Al3Sn (P63/mmc)

Al3Sn was derived from Ti3Sn (P63/mmc) by replacing Ti by Al.

VASP relaxed the cell in PBEsol, with PBE PAW potentials (Al, Sn_d), a 500 eV cutoff, Gaussian smearing of 0.1 eV. A copy was also relaxed with the machine-learned potential PET-OMAD-S.

Computing times, on virtual CPUs of a shared server
Method | k-points | One run
PBEsol (VASP) | 7×7×8 | 91 s on 1 CPU
rSCAN (VASP) | 7×7×8 | 6 min on 1 CPU
PET-OMAD-S | n/a | under 1 s on 1 CPU
One run is the wall time to compute the 8-atom cell from scratch, at fixed geometry with those k-points, plus any analysis of its bands, orbitals and charges, which differs between methods.

The density of states is a broadened average over interpolated bands, and can be 20% or more from the value at the Fermi level itself. PBEsol: This metal's shear constants change too much with the k-mesh or smearing to give.

Property | PBEsol | PET-OMAD-S
Formation energy (eV/atom) | 0.129 | 0.133
Volume per atom (Å³) | 19.05 | 18.95
Bulk modulus (GPa) | 67 | 63
Density of states at E_F (states/eV per atom) | 0.51 | n/a
Highest phonon at Γ (cm⁻¹) | 240 | 246

It has no band gap in PBEsol, and the states at the Fermi level are mainly Al p, Sn p and Al s.

At 0 K, PET-OMAD-S finds no imaginary vibration in a supercell of 64 atoms. In PBEsol it is unstable against its elements.

The crystal is hexagonal (P63/mmc). Its primitive cell in POSCAR format:
Al3Sn
1.0
5.9616 0 0
-2.9808 5.1629 0
0 0 4.9513
Al Sn
6 2
Direct
0.161 0.3221 0.75
0.6779 0.839 0.75
0.161 0.839 0.75
0.839 0.6779 0.25
0.3221 0.161 0.25
0.839 0.161 0.25
0.6667 0.3333 0.75
0.3333 0.6667 0.25